Relaxed structures: Ti5Pt4Au

In Ti5Pt4Au, every Ti atom was replaced by Mn, Zr or Hf. Each began in the structure of Ti5Pt4Au, and the atoms and the lattice relaxed within its symmetry.

Ti5Pt4Au (P4/mmm), relaxed in PBEsol:
{"group": "P4/mmm", "cell": {"a": 2.794, "c": 19.471}, "sites": [["Au", "1d", 0.5, 0.5, 0.5], ["Pt", "2h", 0.5, 0.5, 0.0987], ["Pt", "2h", 0.5, 0.5, 0.2965], ["Ti", "1a", 0, 0, 0], ["Ti", "2g", 0, 0, 0.1977], ["Ti", "2g", 0, 0, 0.3943]]}

Ti5Pt4Au (P4/mmm), relaxed in r2SCAN+rVV10:
{"group": "P4/mmm", "cell": {"a": 2.812, "c": 19.446}, "sites": [["Au", "1d", 0.5, 0.5, 0.5], ["Pt", "2h", 0.5, 0.5, 0.0987], ["Pt", "2h", 0.5, 0.5, 0.2964], ["Ti", "1a", 0, 0, 0], ["Ti", "2g", 0, 0, 0.1977], ["Ti", "2g", 0, 0, 0.3945]]}

Ti5Pt4Au (P4/mmm), relaxed in HSE06:
{"group": "P4/mmm", "cell": {"a": 2.802, "c": 19.633}, "sites": [["Au", "1d", 0.5, 0.5, 0.5], ["Pt", "2h", 0.5, 0.5, 0.0983], ["Pt", "2h", 0.5, 0.5, 0.2955], ["Ti", "1a", 0, 0, 0], ["Ti", "2g", 0, 0, 0.1972], ["Ti", "2g", 0, 0, 0.3933]]}

Ti5Pt4Au (P4/mmm), relaxed in HSE12s:
{"group": "P4/mmm", "cell": {"a": 2.797, "c": 19.635}, "sites": [["Au", "1d", 0.5, 0.5, 0.5], ["Pt", "2h", 0.5, 0.5, 0.0983], ["Pt", "2h", 0.5, 0.5, 0.2951], ["Ti", "1a", 0, 0, 0], ["Ti", "2g", 0, 0, 0.197], ["Ti", "2g", 0, 0, 0.3931]]}

Mn5Pt4Au (P4/mmm), spin-polarized, not the ground state, relaxed in PBEsol:
{"group": "P4/mmm", "cell": {"a": 2.865, "c": 17.804}, "sites": [["Au", "1d", 0.5, 0.5, 0.5], ["Mn", "1a", 0, 0, 0], ["Mn", "2g", 0, 0, 0.197], ["Mn", "2g", 0, 0, 0.3936], ["Pt", "2h", 0.5, 0.5, 0.0988], ["Pt", "2h", 0.5, 0.5, 0.2958]]}

Mn5Pt4Au (P4/mmm), spin-polarized, not the ground state, relaxed in r2SCAN+rVV10:
{"group": "P4/mmm", "cell": {"a": 2.926, "c": 17.631}, "sites": [["Au", "1d", 0.5, 0.5, 0.5], ["Mn", "1a", 0, 0, 0], ["Mn", "2g", 0, 0, 0.1964], ["Mn", "2g", 0, 0, 0.3927], ["Pt", "2h", 0.5, 0.5, 0.0985], ["Pt", "2h", 0.5, 0.5, 0.2952]]}

Mn5Pt4Au (P4/mmm), spin-polarized, not the ground state, relaxed in HSE12s:
{"group": "P4/mmm", "cell": {"a": 3.037, "c": 17.278}, "sites": [["Au", "1d", 0.5, 0.5, 0.5], ["Mn", "1a", 0, 0, 0], ["Mn", "2g", 0, 0, 0.1955], ["Mn", "2g", 0, 0, 0.391], ["Pt", "2h", 0.5, 0.5, 0.0978], ["Pt", "2h", 0.5, 0.5, 0.294]]}

Zr5Pt4Au (P4/mmm), unstable to distortion according to a learned potential, relaxed in PBEsol:
{"group": "P4/mmm", "cell": {"a": 2.97, "c": 20.181}, "sites": [["Au", "1d", 0.5, 0.5, 0.5], ["Pt", "2h", 0.5, 0.5, 0.0987], ["Pt", "2h", 0.5, 0.5, 0.2972], ["Zr", "1a", 0, 0, 0], ["Zr", "2g", 0, 0, 0.1981], ["Zr", "2g", 0, 0, 0.3952]]}

Zr5Pt4Au (P4/mmm), unstable to distortion according to a learned potential, relaxed in r2SCAN+rVV10:
{"group": "P4/mmm", "cell": {"a": 2.993, "c": 20.187}, "sites": [["Au", "1d", 0.5, 0.5, 0.5], ["Pt", "2h", 0.5, 0.5, 0.0987], ["Pt", "2h", 0.5, 0.5, 0.297], ["Zr", "1a", 0, 0, 0], ["Zr", "2g", 0, 0, 0.198], ["Zr", "2g", 0, 0, 0.3951]]}

Hf5Pt4Au (P4/mmm), unstable to distortion according to a learned potential, relaxed in PBEsol:
{"group": "P4/mmm", "cell": {"a": 3.339, "c": 16.222}, "sites": [["Au", "1d", 0.5, 0.5, 0.5], ["Hf", "1a", 0, 0, 0], ["Hf", "2g", 0, 0, 0.197], ["Hf", "2g", 0, 0, 0.3941], ["Pt", "2h", 0.5, 0.5, 0.0994], ["Pt", "2h", 0.5, 0.5, 0.2974]]}

Hf5Pt4Au (P4/mmm), unstable to distortion according to a learned potential, relaxed in r2SCAN+rVV10:
{"group": "P4/mmm", "cell": {"a": 3.343, "c": 16.318}, "sites": [["Au", "1d", 0.5, 0.5, 0.5], ["Hf", "1a", 0, 0, 0], ["Hf", "2g", 0, 0, 0.1972], ["Hf", "2g", 0, 0, 0.3944], ["Pt", "2h", 0.5, 0.5, 0.1001], ["Pt", "2h", 0.5, 0.5, 0.2979]]}

Hf5Pt4Au (P4/mmm), unstable to distortion according to a learned potential, relaxed in HSE06:
{"group": "P4/mmm", "cell": {"a": 3.343, "c": 16.62}, "sites": [["Au", "1d", 0.5, 0.5, 0.5], ["Hf", "1a", 0, 0, 0], ["Hf", "2g", 0, 0, 0.1973], ["Hf", "2g", 0, 0, 0.3942], ["Pt", "2h", 0.5, 0.5, 0.1026], ["Pt", "2h", 0.5, 0.5, 0.2984]]}

Hf5Pt4Au (P4/mmm), unstable to distortion according to a learned potential, relaxed in HSE12s:
{"group": "P4/mmm", "cell": {"a": 3.346, "c": 16.595}, "sites": [["Au", "1d", 0.5, 0.5, 0.5], ["Hf", "1a", 0, 0, 0], ["Hf", "2g", 0, 0, 0.1971], ["Hf", "2g", 0, 0, 0.3939], ["Pt", "2h", 0.5, 0.5, 0.102], ["Pt", "2h", 0.5, 0.5, 0.2983]]}

Hf5Pt4Au (P4/mmm), held on the lattice of Ti5Pt4Au, relaxed in r2SCAN:
{"group": "P4/mmm", "cell": {"a": 2.823, "c": 19.486}, "sites": [["Au", "1d", 0.5, 0.5, 0.5], ["Hf", "1a", 0, 0, 0], ["Hf", "2g", 0, 0, 0.1988], ["Hf", "2g", 0, 0, 0.3968], ["Pt", "2h", 0.5, 0.5, 0.0992], ["Pt", "2h", 0.5, 0.5, 0.298]]}

Hf5Pt4Au (P4/mmm), held on the lattice of Ti5Pt4Au, relaxed in PBEsol:
{"group": "P4/mmm", "cell": {"a": 2.794, "c": 19.471}, "sites": [["Au", "1d", 0.5, 0.5, 0.5], ["Hf", "1a", 0, 0, 0], ["Hf", "2g", 0, 0, 0.1988], ["Hf", "2g", 0, 0, 0.3968], ["Pt", "2h", 0.5, 0.5, 0.0992], ["Pt", "2h", 0.5, 0.5, 0.298]]}

Hf5Pt4Au (P4/mmm), held on the lattice of Ti5Pt4Au, relaxed in r2SCAN+rVV10:
{"group": "P4/mmm", "cell": {"a": 2.812, "c": 19.446}, "sites": [["Au", "1d", 0.5, 0.5, 0.5], ["Hf", "1a", 0, 0, 0], ["Hf", "2g", 0, 0, 0.1988], ["Hf", "2g", 0, 0, 0.3968], ["Pt", "2h", 0.5, 0.5, 0.0992], ["Pt", "2h", 0.5, 0.5, 0.298]]}

Hf5Pt4Au (P4/mmm), held on the lattice of Ti5Pt4Au, relaxed in HSE12s:
{"group": "P4/mmm", "cell": {"a": 2.797, "c": 19.637}, "sites": [["Au", "1d", 0.5, 0.5, 0.5], ["Hf", "1a", 0, 0, 0], ["Hf", "2g", 0, 0, 0.1982], ["Hf", "2g", 0, 0, 0.3959], ["Pt", "2h", 0.5, 0.5, 0.0991], ["Pt", "2h", 0.5, 0.5, 0.2972]]}
